Monoclinic Pd2TeSeS2 from first principles

The starting structure is that of PdSeS (P2_12_12_1), with half of the Se replaced by Te in one ordered arrangement.

Structure relaxed by rVV10 in a DFT program. Also run on that structure: r2SCAN.

Computing times, on virtual CPUs of a shared Intel Xeon (Granite Rapids) server
Method | k-points | One run
rVV10 | 6×4×6 | 2.9 min on 2 CPUs
r2SCAN | 6×4×6 | 5.4 min on 1 CPU
One run is the wall time to compute the 12-atom cell from scratch, at fixed geometry with those k-points, plus any analysis of its bands, orbitals and charges, which differs between methods.

The density of states is a broadened average over interpolated bands, and can be 20% or more from the value at the Fermi level itself. The formation energy's elemental references include the S8 molecule. The geometry comes from the rVV10 functional, which tends to make lattice constants too large, by up to about 3%.

The crystal is monoclinic (P21). Its primitive cell in fractional coordinates:
a, b, c = 5.846, 7.793, 5.974 Å; α, β, γ = 90°, 90.39°, 90°
S 0.337 0.9097 0.1258
S 0.8349 0.0762 0.3864
S 0.1651 0.5762 0.6136
S 0.663 0.4097 0.8742
Se 0.6133 0.9086 0.6198
Se 0.3867 0.4086 0.3802
Pd 0.2835 0.4925 0.9853
Pd 0.779 0.501 0.5077
Pd 0.221 0.001 0.4923
Pd 0.7165 0.9925 0.0147
Te 0.1173 0.1121 0.8912
Te 0.8827 0.6121 0.1088

Property | rVV10 | r2SCAN
Formation energy (eV/atom) | −0.295 | n/a
Volume per atom (Å³) | 22.68 | n/a
Density of states within 0.4 eV of E_F (states/eV per atom) | 0.18 | 0.13

It has no band gap in rVV10.